Relaxed structures: InGa6As6Sb

One point defect at a time was put into InGa6As6Sb: In-on-Ga antisite (site 1 of 6); Ga vacancy (site 3 of 6); As-on-Ga antisite (site 6 of 6). The perfect cell has 42 atoms. Its lattice was held, and the atoms relaxed.

A neutral In-on-Ga antisite (site 1 of 6) in InGa6As6Sb (Cm), 42-atom cell, relaxed in r2SCAN:
42
Lattice="6.15 3.5511 -0.0001 6.15 -3.5511 0.0001 -2.05 -1.1833 -23.4866" pbc="T T T"
Sb 4.1 -0.112 -22.684
Sb 0.098 0.057 -22.684
Sb 8.102 0.057 -22.684
Ga 0.015 0.009 -20.047
Ga 4.1 -0.017 -20.047
Ga 8.185 0.009 -20.047
As 4.1 -2.379 -19.276
As 2.06 1.19 -19.276
As 6.14 1.19 -19.276
In 4.1 -2.374 -16.644
In 2.055 1.186 -16.644
In 6.144 1.187 -16.644
As 2.05 -1.184 -15.651
As 6.15 -1.183 -15.651
As 4.099 2.367 -15.635
Ga 2.05 -1.184 -13.213
Ga 6.15 -1.183 -13.212
Ga 4.099 2.367 -13.201
As 0.001 0.001 -12.444
As 4.1 -0.001 -12.438
As 8.198 0.001 -12.438
Ga 0.001 0.001 -9.998
Ga 4.1 -0.001 -9.989
Ga 8.199 0.001 -9.989
As 4.103 -2.37 -9.218
As 2.048 1.183 -9.218
As 6.149 1.188 -9.218
Ga 4.105 -2.37 -6.772
Ga 2.046 1.181 -6.772
Ga 6.15 1.189 -6.772
As 2.06 -1.189 -5.997
As 6.15 -1.172 -5.997
As 4.09 2.362 -5.996
Ga 2.065 -1.192 -3.549
Ga 6.15 -1.166 -3.549
Ga 4.085 2.359 -3.549
As 0 0 -2.872
As 4.1 0 -2.73
As 8.2 0 -2.73
In 0 0 -0.29
Ga 4.1 0 -0.284
Ga 8.2 0 -0.284

A neutral In-on-Ga antisite (site 1 of 6) in InGa6As6Sb (Cm), 42-atom cell, relaxed in PBEsol:
42
Lattice="6.1374 3.5438 0.0002 6.1374 -3.5438 -0.0002 -2.0458 -1.1823 -23.4383" pbc="T T T"
Sb 4.092 -0.116 -22.631
Sb 0.1 0.056 -22.631
Sb 8.084 0.056 -22.631
Ga 0.014 0.007 -19.998
Ga 4.091 -0.018 -19.997
Ga 8.168 0.007 -19.997
As 4.091 -2.376 -19.231
As 2.056 1.186 -19.231
As 6.126 1.187 -19.231
In 4.092 -2.371 -16.605
In 2.051 1.183 -16.605
In 6.131 1.184 -16.605
As 2.046 -1.183 -15.616
As 6.137 -1.182 -15.616
As 4.091 2.361 -15.598
Ga 2.046 -1.182 -13.176
Ga 6.137 -1.181 -13.176
Ga 4.09 2.362 -13.163
As 0.001 0.001 -12.417
As 4.091 -0.002 -12.41
As 8.181 0.001 -12.41
Ga 0.001 0.001 -9.97
Ga 4.092 -0.002 -9.961
Ga 8.182 0.001 -9.961
As 4.095 -2.366 -9.202
As 2.043 1.18 -9.202
As 6.136 1.185 -9.202
Ga 4.097 -2.366 -6.758
Ga 2.041 1.178 -6.758
Ga 6.137 1.187 -6.758
As 2.056 -1.187 -5.994
As 6.138 -1.17 -5.994
As 4.082 2.357 -5.993
Ga 2.061 -1.19 -3.551
Ga 6.138 -1.165 -3.551
Ga 4.077 2.354 -3.55
As 0 0 -2.871
As 4.092 0 -2.738
As 8.183 0 -2.738
In 0 0 -0.296
Ga 4.092 0 -0.302
Ga 8.184 0 -0.302

A neutral Ga vacancy (site 3 of 6) in InGa6As6Sb (Cm), 42-atom cell, spin-polarized, relaxed in r2SCAN:
41
Lattice="6.15 3.5511 -0.0001 6.15 -3.5511 0.0001 -2.05 -1.1833 -23.4866" pbc="T T T"
Sb 0 0.001 -22.771
Sb 4.1 0 -22.771
Sb 8.2 0 -22.78
Ga 6.15 -3.55 -20.105
Ga 4.101 0 -20.105
Ga 8.202 0.001 -20.111
As 4.1 -2.367 -19.305
As 8.201 -2.366 -19.31
As 6.151 1.184 -19.31
In 4.101 -2.367 -16.639
In 2.051 1.184 -16.648
In 6.151 1.184 -16.648
As 2.048 -1.182 -15.628
As 6.154 -1.181 -15.627
As 4.101 2.365 -15.628
Ga 2.049 -1.183 -13.157
Ga 6.15 -1.184 -13.157
Ga 4.1 2.367 -13.157
As 6.14 -3.546 -12.378
As 4.099 -0.011 -12.378
As 8.209 0.006 -12.38
Ga 6.103 -3.526 -9.884
Ga 4.098 -0.053 -9.884
Ga 8.244 0.025 -9.884
As 2.048 1.183 -9.176
As 6.149 1.183 -9.176
As 4.098 -2.368 -8.97
Ga 8.199 -2.367 -6.704
Ga 6.15 1.182 -6.705
As 2.147 -1.239 -6.066
As 6.051 -1.241 -6.063
As 10.251 -1.071 -6.066
Ga 2.06 -1.189 -3.628
Ga 6.142 -1.189 -3.625
Ga 10.251 -1.173 -3.628
As 6.149 -3.55 -2.785
As 4.101 -0.001 -2.785
As 8.203 0.002 -2.785
Ga 0.004 -0.002 -0.351
Ga 4.1 0.004 -0.351
Ga 8.196 -0.002 -0.351

A neutral Ga vacancy (site 3 of 6) in InGa6As6Sb (Cm), 42-atom cell, spin-polarized, relaxed in PBEsol:
41
Lattice="6.1374 3.5438 0.0002 6.1374 -3.5438 -0.0002 -2.0458 -1.1823 -23.4383" pbc="T T T"
Sb 0 -0.001 -22.73
Sb 4.092 -0.002 -22.73
Sb 8.184 -0.001 -22.746
Ga 6.137 -3.543 -20.067
Ga 4.092 -0.002 -20.067
Ga 8.186 0.001 -20.079
As 4.091 -2.364 -19.263
As 8.184 -2.361 -19.272
As 6.14 1.18 -19.272
In 4.093 -2.363 -16.602
In 2.047 1.182 -16.617
In 6.139 1.181 -16.617
As 2.043 -1.179 -15.586
As 6.144 -1.178 -15.586
As 4.093 2.357 -15.586
Ga 2.043 -1.18 -13.113
Ga 6.14 -1.18 -13.113
Ga 4.092 2.358 -13.113
As 6.124 -3.537 -12.329
As 4.091 -0.015 -12.329
As 8.196 0.007 -12.33
Ga 6.071 -3.508 -9.835
Ga 4.09 -0.075 -9.835
Ga 8.247 0.036 -9.835
As 2.044 1.18 -9.15
As 6.136 1.18 -9.15
As 4.09 -2.364 -8.821
Ga 8.181 -2.362 -6.68
Ga 6.137 1.179 -6.68
As 2.192 -1.266 -6.095
As 5.987 -1.268 -6.093
As 10.229 -1.012 -6.095
Ga 2.058 -1.188 -3.651
Ga 10.229 -1.167 -3.652
Ga 6.125 -1.188 -3.649
As 0.001 -0.001 -2.807
As 4.091 0.002 -2.807
As 8.182 -0.001 -2.807
Ga 0.006 -0.004 -0.371
Ga 4.092 0.007 -0.37
Ga 8.177 -0.004 -0.371

A neutral As-on-Ga antisite (site 6 of 6) in InGa6As6Sb (Cm), 42-atom cell, relaxed in r2SCAN:
42
Lattice="6.15 3.5511 -0.0001 6.15 -3.5511 0.0001 -2.05 -1.1833 -23.4866" pbc="T T T"
Sb 0.001 0.001 -22.826
Sb 4.1 0.001 -22.76
Sb 8.2 0.001 -22.76
As 0 0 -20.068
Ga 4.099 0 -20.12
Ga 8.2 0 -20.12
As 3.977 -2.295 -19.282
As 6.15 1.041 -19.282
As 2.172 1.255 -19.281
In 4.088 -2.36 -16.653
In 2.061 1.19 -16.652
In 6.15 1.17 -16.653
As 2.04 -1.179 -15.647
As 6.149 -1.194 -15.647
As 4.109 2.373 -15.648
Ga 2.045 -1.181 -13.206
Ga 6.15 -1.19 -13.205
Ga 4.104 2.37 -13.206
As -0.001 -0.001 -12.421
As 4.1 0 -12.435
As 8.2 0 -12.435
Ga 0 0 -9.972
Ga 4.101 0 -9.981
Ga 8.2 0.001 -9.981
As 4.099 -2.366 -9.198
As 2.052 1.185 -9.2
As 6.15 1.183 -9.198
Ga 4.099 -2.367 -6.746
Ga 2.051 1.184 -6.749
Ga 6.15 1.183 -6.746
As 2.049 -1.182 -5.967
As 6.151 -1.185 -5.967
As 4.099 2.367 -5.967
Ga 2.05 -1.182 -3.515
Ga 6.151 -1.184 -3.515
Ga 4.1 2.367 -3.515
As -0.002 -0.001 -2.733
As 4.103 -0.001 -2.734
As 8.201 0.004 -2.734
Ga -0.016 -0.009 -0.292
Ga 4.118 -0.009 -0.292
Ga 8.2 0.02 -0.292

A neutral As-on-Ga antisite (site 6 of 6) in InGa6As6Sb (Cm), 42-atom cell, relaxed in PBEsol:
42
Lattice="6.1374 3.5438 0.0002 6.1374 -3.5438 -0.0002 -2.0458 -1.1823 -23.4383" pbc="T T T"
Sb 0.001 -0.001 -22.759
Sb 4.092 -0.001 -22.714
Sb 8.184 -0.001 -22.714
Ga 4.089 -0.001 -20.089
Ga 8.182 -0.003 -20.089
As 0 -0.001 -20.022
As 3.98 -2.299 -19.25
As 6.137 1.052 -19.249
As 2.157 1.244 -19.246
In 4.082 -2.358 -16.623
In 2.055 1.186 -16.619
In 6.137 1.169 -16.623
As 2.038 -1.179 -15.62
As 6.136 -1.191 -15.62
As 4.1 2.366 -15.62
Ga 2.041 -1.18 -13.176
Ga 6.137 -1.187 -13.175
Ga 4.095 2.364 -13.176
As -0.001 -0.001 -12.399
As 4.091 -0.001 -12.411
As 8.183 0 -12.411
Ga 4.092 0 -9.958
Ga 8.184 0 -9.958
Ga 0 0 -9.949
As 4.091 -2.362 -9.18
As 2.048 1.182 -9.18
As 6.138 1.18 -9.179
Ga 4.09 -2.362 -6.73
Ga 2.047 1.182 -6.731
Ga 6.137 1.18 -6.73
As 2.045 -1.181 -5.952
As 6.137 -1.182 -5.953
As 4.091 2.362 -5.952
Ga 2.047 -1.181 -3.503
Ga 6.138 -1.181 -3.503
Ga 4.093 2.363 -3.503
As 0.001 0 -2.728
As 4.092 0 -2.728
As 8.184 0 -2.728
Ga -0.014 -0.009 -0.292
Ga 4.108 -0.009 -0.292
Ga 8.184 0.018 -0.292
